Relaxed structures: In3NPAs

Biaxial strain was applied to In3NPAs in the (0001) plane. Positive strain is tensile. Indices refer to the conventional cell of the ordered crystal (P3m1). The atoms and the rest of the lattice relaxed, so that the only stress is the imposed one.

In3NPAs (P3m1), +1.5% biaxial strain in the (0001) plane, relaxed in PBE (VASP):
{"group": "P3m1", "cell": {"a": 4.105, "c": 9.976}, "sites": [["As", "1c", "2/3", "1/3", 0.3187], ["In", "1a", 0, 0, 0.7766], ["In", "1b", "1/3", "2/3", 0.4263], ["In", "1c", "2/3", "1/3", 0.0501], ["N", "1a", 0, 0, 0.9962], ["P", "1b", "1/3", "2/3", 0.6822]]}

In3NPAs (P3m1), +3% biaxial strain in the (0001) plane, relaxed in PBE (VASP):
{"group": "P3m1", "cell": {"a": 4.165, "c": 9.887}, "sites": [["As", "1c", "2/3", "1/3", 0.3207], ["In", "1a", 0, 0, 0.7751], ["In", "1b", "1/3", "2/3", 0.4245], ["In", "1c", "2/3", "1/3", 0.05], ["N", "1a", 0, 0, 0.9964], ["P", "1b", "1/3", "2/3", 0.6834]]}

In3NPAs (P3m1), +4.5% biaxial strain in the (0001) plane, relaxed in PBE (VASP):
{"group": "P3m1", "cell": {"a": 4.226, "c": 9.803}, "sites": [["As", "1c", "2/3", "1/3", 0.3226], ["In", "1a", 0, 0, 0.7738], ["In", "1b", "1/3", "2/3", 0.4228], ["In", "1c", "2/3", "1/3", 0.0497], ["N", "1a", 0, 0, 0.9966], ["P", "1b", "1/3", "2/3", 0.6844]]}

In3NPAs (P3m1), +4.5% biaxial strain in the (0001) plane, other dimensions held, relaxed in PBE (VASP):
{"group": "P3m1", "cell": {"a": 4.226, "c": 10.069}, "sites": [["As", "1c", "2/3", "1/3", 0.3218], ["In", "1a", 0, 0, 0.7751], ["In", "1b", "1/3", "2/3", 0.4251], ["In", "1c", "2/3", "1/3", 0.0507], ["N", "1a", 0, 0, 0.994], ["P", "1b", "1/3", "2/3", 0.6833]]}
